Computed properties of Co6Al5Ga3 (Pm)

Co6Al5Ga3 was built from Co3Ga4 (R-3m) by replacing 62.5% of the Ga by Al in an ordered pattern.

Our DFT code relaxed the cell in r2SCAN, with our DFT code's soft PAW datasets, plane waves to 500 eV, Gaussian smearing of 0.1 eV. That geometry also served for the hybrid HSE06 (our DFT code). A copy was also relaxed with PBEsol (our DFT code).

Computing times, on virtual CPUs of a shared Intel Xeon server
Method | k-points | One run
r2SCAN (our DFT code) | 8×5×5 | 4.8 min on 2 CPUs
r2SCAN (GPAW) | 8×5×5 | not given
PBEsol (our DFT code) | 8×5×5 | 3.2 min on 2 CPUs
r2SCAN+rVV10 (our DFT code) | 8×5×5 | 8.9 min on 1 CPU
HSE06 (our DFT code) | 8×5×5 | 13 min on 8 CPUs
HISS (our DFT code) | 8×5×5 | 10 min on 8 CPUs
One run is the wall time to compute the 14-atom cell from scratch, at fixed geometry with those k-points, plus any analysis of its bands, orbitals and charges, which differs between methods.

The properties listed below are for a state with no moment on Co. HSE06 tends to make a metal's bands too wide and its moments too large, so a GGA is often nearer to measurement. The density of states is a broadened average over interpolated bands, and can be 20% or more from the value at the Fermi level itself. The k-mesh alone can make changes of about 3% in the density of states, so its trend here is hardly resolved.

The crystal is monoclinic (Pm). Its primitive cell in extended XYZ format, in Å:
14
Lattice="1.9987 3.4618 0 -2.0014 1.1555 6.4024 5.9985 -3.4632 -0.0024" pbc="T T T"
Co 0.004 -0.002 0.001
Co 1.994 1.156 6.395
Co 0.003 -0.002 4.908
Co 3.991 0.004 4.886
Co 3.995 -2.306 1.508
Co 2.002 1.152 1.508
Al -0.015 0.009 2.476
Al 4.014 -0.01 2.475
Al 5.999 -1.156 0.894
Al -0.013 2.316 5.478
Al 2.009 -1.16 5.496
Ga 4.003 -2.311 3.926
Ga 1.991 1.158 3.925
Ga 1.999 -1.154 0.926

Property | r2SCAN | HSE06 | PBEsol
Formation energy (eV/atom) | −0.332 | n/a | −0.438
Volume per atom (Å³) | 12.66 | n/a | 12.61
Density of states within 0.4 eV of E_F (states/eV per atom) | 0.67 | 0.46 | 0.71

It has no band gap in r2SCAN, and the states at the Fermi level are mainly Co d. It has none in HSE06 or HISS either.